Relaxed structures: In5Bi

One point defect at a time was put into In5Bi: In vacancy (10-fold site); In vacancy (8-fold site); In-on-Bi antisite. The perfect cell has 24 atoms. Its lattice was held, and the atoms relaxed.

A neutral In vacancy (10-fold site) in In5Bi (R-3m), 24-atom cell, relaxed in PBE (Quantum ESPRESSO):
{"group": "R3m", "cell": {"a": 10.398, "c": 25.433}, "sites": [["Bi", "3a", 0, 0, 0.0083], ["Bi", "9b", 0.0055, 0.5028, 0.9973], ["In", "3a", 0, 0, 0.3821], ["In", "3a", 0, 0, 0.503], ["In", "3a", 0, 0, 0.6229], ["In", "3a", 0, 0, 0.8714], ["In", "9b", 0.0054, 0.5027, 0.3803], ["In", "9b", 0.0068, 0.5034, 0.8676], ["In", "9b", 0.0154, 0.5077, 0.6202], ["In", "9b", 0.1679, 0.3358, 0.4618], ["In", "9b", 0.1687, 0.3374, 0.8334]]}

A neutral In vacancy (8-fold site) in In5Bi (R-3m), 24-atom cell, relaxed in PBE (Quantum ESPRESSO):
{"group": "R-3m", "cell": {"a": 10.398, "c": 25.433}, "sites": [["Bi", "3b", 0, 0, 0.5], ["Bi", "9d", 0, 0.5, 0.5], ["In", "6c", 0, 0, 0.1013], ["In", "6c", 0, 0, 0.3675], ["In", "9e", 0, 0.5, 0], ["In", "18h", 0.0054, 0.5027, 0.8798], ["In", "18h", 0.0264, 0.5132, 0.6328]]}

A neutral In-on-Bi antisite in In5Bi (R-3m), 24-atom cell, relaxed in PBE (Quantum ESPRESSO):
24
Lattice="-5.199 -3.0016 8.4776 5.199 -3.0016 8.4776 0 6.0033 8.4776" pbc="T T T"
In -0.012 0 3.21
In 2.584 -1.5 4.241
In -2.699 -1.555 7.329
In 2.684 -1.553 7.337
In -0.005 3.108 7.333
Bi -0.008 -3.002 8.475
In 5.194 -3.002 8.475
Bi 2.596 1.504 8.474
In -0.002 0 9.659
In -0.016 -3.02 11.769
In -2.625 1.507 11.771
In 2.605 1.513 11.767
In -0.009 0 12.714
In 5.186 0 12.714
In -2.625 -1.507 13.657
In 2.605 -1.513 13.662
In -0.016 3.019 13.659
In -0.002 0 15.77
Bi 2.596 -1.504 16.955
In -0.005 -3.108 18.095
In -2.699 1.555 18.099
In 2.684 1.553 18.091
In 2.584 1.5 21.187
In -0.012 0 22.218
